Relaxed structures: RuGe

The amount of Sn in RuGe was varied, by putting it in place of one Ge atom in cells of 32, 16 and 8 atoms. In each cell the atoms and the lattice relaxed.

RuGe (P213), relaxed in N12 (VASP):
{"group": "P2_13", "cell": {"a": 4.824}, "sites": [["Ge", "4a", 0.0872, 0.0872, 0.0872], ["Ru", "4a", 0.121, 0.621, 0.879]]}

Sn substituting for Ge in RuGe (P213), 6.25% Sn, relaxed in r2SCAN (our DFT code):
{"group": "R3", "cell": {"a": 13.758, "c": 8.489}, "sites": [["Ge", "9b", 0.0002, 0.4998, 0.3357], ["Ge", "9b", 0.0257, 0.1381, 0.8868], ["Ge", "9b", 0.0263, 0.639, 0.8904], ["Ge", "9b", 0.03, 0.2226, 0.2183], ["Ge", "9b", 0.1927, 0.4711, 0.2252], ["Ru", "3a", 0, 0, 0.644], ["Ru", "9b", 0.0001, 0.3759, 0.1234], ["Ru", "9b", 0.0415, 0.8336, 0.4598], ["Ru", "9b", 0.1299, 0.1289, 0.1171], ["Ru", "9b", 0.1635, 0.7081, 0.4583], ["Ru", "9b", 0.1654, 0.3337, 0.957], ["Sn", "3a", 0, 0, 0.3404]]}

Sn substituting for Ge in RuGe (P213), 6.25% Sn, relaxed in PBEsol (our DFT code):
{"group": "R3", "cell": {"a": 13.688, "c": 8.445}, "sites": [["Ge", "9b", 0.0001, 0.4998, 0.837], ["Ge", "9b", 0.0249, 0.1378, 0.3867], ["Ge", "9b", 0.0256, 0.6387, 0.39], ["Ge", "9b", 0.0305, 0.2224, 0.718], ["Ge", "9b", 0.1921, 0.4707, 0.7246], ["Ru", "3a", 0, 0, 0.1452], ["Ru", "9b", 0.0425, 0.835, 0.9591], ["Ru", "9b", 0.0434, 0.3349, 0.9561], ["Ru", "9b", 0.1308, 0.1281, 0.6162], ["Ru", "9b", 0.162, 0.7071, 0.9575], ["Ru", "9b", 0.1653, 0.3338, 0.4597], ["Sn", "3a", 0, 0, 0.8407]]}

Sn substituting for Ge in RuGe (P213), 6.25% Sn, relaxed in N12 (VASP):
{"group": "R3", "cell": {"a": 13.672, "c": 8.437}, "sites": [["Ge", "9b", 0.0001, 0.4998, 0.8369], ["Ge", "9b", 0.0251, 0.138, 0.3866], ["Ge", "9b", 0.0255, 0.6384, 0.3899], ["Ge", "9b", 0.0305, 0.2224, 0.718], ["Ge", "9b", 0.192, 0.4706, 0.7246], ["Ru", "3a", 0, 0, 0.1447], ["Ru", "9b", 0.0424, 0.8347, 0.9592], ["Ru", "9b", 0.043, 0.3345, 0.9563], ["Ru", "9b", 0.1303, 0.128, 0.6166], ["Ru", "9b", 0.1626, 0.7075, 0.9577], ["Ru", "9b", 0.1656, 0.3341, 0.4591], ["Sn", "3a", 0, 0, 0.8409]]}

Sn substituting for Ge in RuGe (P213), 6.25% Sn, relaxed in HSE06 (our DFT code):
{"group": "R3", "cell": {"a": 13.682, "c": 8.439}, "sites": [["Ge", "9b", 0.0254, 0.1382, 0.8866], ["Ge", "9b", 0.026, 0.6387, 0.8894], ["Ge", "9b", 0.0301, 0.2226, 0.2186], ["Ge", "9b", 0.1667, 0.8333, 0.6697], ["Ge", "9b", 0.1921, 0.4706, 0.2246], ["Ru", "3a", 0, 0, 0.6439], ["Ru", "9b", 0.042, 0.8342, 0.4595], ["Ru", "9b", 0.0428, 0.3342, 0.4567], ["Ru", "9b", 0.1293, 0.1278, 0.1172], ["Ru", "9b", 0.1633, 0.7077, 0.4577], ["Ru", "9b", 0.166, 0.3341, 0.9583], ["Sn", "3a", 0, 0, 0.3413]]}

Sn substituting for Ge in RuGe (P213), 12.5% Sn, relaxed in r2SCAN (our DFT code):
{"group": "R3", "cell": {"a": 6.886, "c": 17.149}, "sites": [["Ge", "3a", 0, 0, 0.6677], ["Ge", "9b", 0.0511, 0.2753, 0.4437], ["Ge", "9b", 0.0533, 0.2754, 0.945], ["Ru", "3a", 0, 0, 0.319], ["Ru", "3a", 0, 0, 0.812], ["Ru", "9b", 0.0011, 0.7525, 0.5621], ["Ru", "9b", 0.0795, 0.6715, 0.7262], ["Sn", "3a", 0, 0, 0.1703]]}

Sn substituting for Ge in RuGe (P213), 12.5% Sn, relaxed in PBEsol (our DFT code):
{"group": "R3", "cell": {"a": 6.853, "c": 17.058}, "sites": [["Ge", "3a", 0, 0, 0.6685], ["Ge", "9b", 0.0496, 0.2746, 0.4435], ["Ge", "9b", 0.052, 0.2747, 0.9449], ["Ru", "3a", 0, 0, 0.3198], ["Ru", "3a", 0, 0, 0.8135], ["Ru", "9b", 0.0811, 0.6749, 0.7258], ["Ru", "9b", 0.0866, 0.6682, 0.2284], ["Sn", "3a", 0, 0, 0.1705]]}

Sn substituting for Ge in RuGe (P213), 12.5% Sn, relaxed in N12 (VASP):
{"group": "R3", "cell": {"a": 6.844, "c": 17.047}, "sites": [["Ge", "3a", 0, 0, 0.6685], ["Ge", "9b", 0.0498, 0.2745, 0.4435], ["Ge", "9b", 0.0517, 0.2746, 0.9449], ["Ru", "3a", 0, 0, 0.3194], ["Ru", "3a", 0, 0, 0.8132], ["Ru", "9b", 0.0807, 0.6738, 0.7259], ["Ru", "9b", 0.0862, 0.6675, 0.2285], ["Sn", "3a", 0, 0, 0.1705]]}

Sn substituting for Ge in RuGe (P213), 12.5% Sn, relaxed in HSE06 (our DFT code):
{"group": "R3", "cell": {"a": 6.852, "c": 17.036}, "sites": [["Ge", "3a", 0, 0, 0.6681], ["Ge", "9b", 0.0514, 0.2753, 0.4436], ["Ge", "9b", 0.0523, 0.275, 0.9448], ["Ru", "3a", 0, 0, 0.3193], ["Ru", "3a", 0, 0, 0.8127], ["Ru", "9b", 0.0806, 0.672, 0.7261], ["Ru", "9b", 0.0857, 0.6675, 0.2287], ["Sn", "3a", 0, 0, 0.1705]]}

Sn substituting for Ge in RuGe (P213), 25% Sn, relaxed in r2SCAN (our DFT code):
{"group": "R3", "cell": {"a": 6.911, "c": 8.738}, "sites": [["Ge", "9b", 0.1116, 0.72, 0.5558], ["Ru", "3a", 0, 0, 0.6347], ["Ru", "9b", 0.0801, 0.4126, 0.7859], ["Sn", "3a", 0, 0, 0.3403]]}

Sn substituting for Ge in RuGe (P213), 25% Sn, relaxed in PBEsol (our DFT code):
{"group": "R3", "cell": {"a": 6.878, "c": 8.689}, "sites": [["Ge", "9b", 0.1109, 0.7186, 0.5554], ["Ru", "3a", 0, 0, 0.637], ["Ru", "9b", 0.002, 0.2541, 0.1185], ["Sn", "3a", 0, 0, 0.3411]]}

Sn substituting for Ge in RuGe (P213), 25% Sn, relaxed in N12 (VASP):
{"group": "R3", "cell": {"a": 6.869, "c": 8.683}, "sites": [["Ge", "9b", 0.1108, 0.7183, 0.5554], ["Ru", "3a", 0, 0, 0.6365], ["Ru", "9b", 0.0013, 0.2538, 0.1187], ["Sn", "3a", 0, 0, 0.341]]}

Sn substituting for Ge in RuGe (P213), 25% Sn, relaxed in HSE06 (our DFT code):
{"group": "R3", "cell": {"a": 6.881, "c": 8.677}, "sites": [["Ge", "9b", 0.1118, 0.7199, 0.5553], ["Ru", "3a", 0, 0, 0.6354], ["Ru", "9b", 0, 0.2531, 0.1194], ["Sn", "3a", 0, 0, 0.3406]]}
